Relaxed structures: CaCuPtGe2

Films of CaCuPtGe2 with (100) faces were cut to different thicknesses. Each has the bulk's composition, and bare surfaces. The in-plane lattice was held at the bulk's, and all atoms relaxed.

The (100) surface of CaCuPtGe2 (I-4m2), 4.2 Å film, relaxed in r2SCAN:
10
Lattice="4.2104 0 0 0 10.2182 0 0 0 15.092" pbc="T T F"
Ge 2.105 9.141 5.891
Cu 0 8.022 6.241
Ge 2.105 1.369 6.703
Ca 2.105 4.671 6.751
Pt 0 2.343 7.392
Pt 2.105 7.452 7.7
Ca 0 9.78 8.341
Ge 0 6.478 8.389
Cu 2.105 2.913 8.851
Ge 0 4.032 9.201

The (100) surface of CaCuPtGe2 (I-4m2), 4.2 Å film, relaxed in PBEsol:
10
Lattice="4.1843 0 0 0 10.1824 0 0 0 15.092" pbc="T T F"
Ge 2.092 9.091 5.893
Cu 0 7.971 6.273
Ge 2.092 1.364 6.657
Ca 2.092 4.682 6.77
Pt 0 2.348 7.353
Pt 2.092 7.439 7.739
Ca 0 9.773 8.322
Ge 0 6.455 8.435
Cu 2.092 2.88 8.819
Ge 0 3.999 9.199

The (100) surface of CaCuPtGe2 (I-4m2), 6.3 Å film, relaxed in r2SCAN:
15
Lattice="4.2104 0 0 0 10.2182 0 0 0 17.184" pbc="T T F"
Ge 2.105 1.335 6.203
Ge 2.105 8.917 6.343
Ca 2.105 4.924 6.59
Pt 0 2.407 6.679
Cu 0 7.88 6.759
Ca 0 0.077 8.592
Cu 2.105 2.542 8.592
Ge 0 3.872 8.592
Ge 0 6.362 8.592
Pt 2.105 7.751 8.592
Cu 0 7.88 10.425
Pt 0 2.407 10.505
Ca 2.105 4.924 10.594
Ge 2.105 8.917 10.841
Ge 2.105 1.335 10.981

The (100) surface of CaCuPtGe2 (I-4m2), 6.3 Å film, relaxed in PBEsol:
15
Lattice="4.1843 0 0 0 10.1824 0 0 0 17.184" pbc="T T F"
Ge 2.092 1.314 6.216
Ge 2.092 8.874 6.317
Ca 2.092 4.926 6.611
Pt 0 2.392 6.704
Cu 0 7.842 6.752
Ca 0 0.065 8.592
Cu 2.092 2.524 8.592
Ge 0 3.88 8.592
Ge 0 6.359 8.592
Pt 2.092 7.752 8.592
Cu 0 7.842 10.432
Pt 0 2.392 10.48
Ca 2.092 4.926 10.573
Ge 2.092 8.874 10.867
Ge 2.092 1.314 10.968

The (100) surface of CaCuPtGe2 (I-4m2), 8.4 Å film, relaxed in r2SCAN:
20
Lattice="4.2104 0 0 0 10.2182 0 0 0 19.2759" pbc="T T F"
Ge 2.105 9.071 6.098
Ge 2.105 1.42 6.192
Cu 0 8.035 6.626
Ca 2.105 4.773 6.737
Pt 0 2.429 6.831
Pt 2.105 7.635 8.142
Ca 0 0.057 8.562
Cu 2.105 2.489 8.582
Ge 0 6.327 8.557
Ge 0 3.745 8.912
Ge 2.105 8.854 10.364
Ge 2.105 1.218 10.719
Ca 2.105 5.166 10.714
Cu 0 7.599 10.694
Pt 0 2.526 11.134
Pt 2.105 7.538 12.445
Ca 0 9.882 12.539
Cu 2.105 2.926 12.65
Ge 0 6.529 13.084
Ge 0 3.962 13.178

The (100) surface of CaCuPtGe2 (I-4m2), 8.4 Å film, relaxed in PBEsol:
20
Lattice="4.1843 0 0 0 10.1824 0 0 0 19.2759" pbc="T T F"
Ge 2.092 9.017 6.092
Ge 2.092 1.401 6.208
Cu 0 7.985 6.64
Pt 0 2.431 6.84
Ca 2.092 4.77 6.762
Pt 2.092 7.62 8.163
Ca 0 0.061 8.556
Cu 2.092 2.479 8.586
Ge 0 6.311 8.573
Ge 0 3.745 8.916
Ge 2.092 8.836 10.36
Ge 2.092 1.22 10.703
Ca 2.092 5.152 10.719
Cu 0 7.57 10.69
Pt 0 2.529 11.113
Pt 2.092 7.523 12.436
Ca 0 9.861 12.514
Cu 2.092 2.894 12.636
Ge 0 6.493 13.068
Ge 0 3.926 13.184
